Trigonal TiSn3Te8 from first principles

TiSn3Te8 was modelled from TiSn3Se8 (P-3m1; itself made from SnSe2 by substitution) by replacing Se by Te.

We optimised the atoms and lattice with plane-wave PBE+D3(BJ) in VASP, keeping the symmetry. We then ran r2SCAN+rVV10 (VASP) on the result.

Computing times, on virtual CPUs of a shared server
Method | k-points | One run
PBE+D3(BJ) (VASP) | 10×10×2 | 3.5 min on 8 CPUs
r2SCAN+rVV10 (VASP) | 10×10×2 | 65 min on 2 CPUs
One run is the wall time to compute the 12-atom cell from scratch, at fixed geometry with those k-points, plus any analysis of its bands, orbitals and charges, which differs between methods.

The density of states is a broadened average over interpolated bands, and can be 20% or more from the value at the Fermi level itself.

The crystal is trigonal (P-3m1). Its primitive cell in fractional coordinates:
a, b, c = 4.03, 4.03, 24.871 Å; α, β, γ = 90°, 90°, 120°
Ti 0 0 0.5
Te 0.3333 0.6667 0.9242
Te 0.6667 0.3333 0.8247
Te 0.3333 0.6667 0.1753
Te 0.6667 0.3333 0.0758
Te 0.3333 0.6667 0.4366
Te 0.6667 0.3333 0.3237
Te 0.3333 0.6667 0.6763
Te 0.6667 0.3333 0.5634
Sn 0 0 0.749
Sn 0 0 0
Sn 0 0 0.251

Formation energy (eV/atom): PBE+D3(BJ) gives −0.235
Volume per atom (Å³): PBE+D3(BJ) gives 29.15
Density of states within 0.4 eV of E_F (states/eV per atom): PBE+D3(BJ) gives 0.62, r2SCAN+rVV10 gives 0.54

It has no band gap in PBE+D3(BJ), and the states at the Fermi level are mainly Te p and Ti d.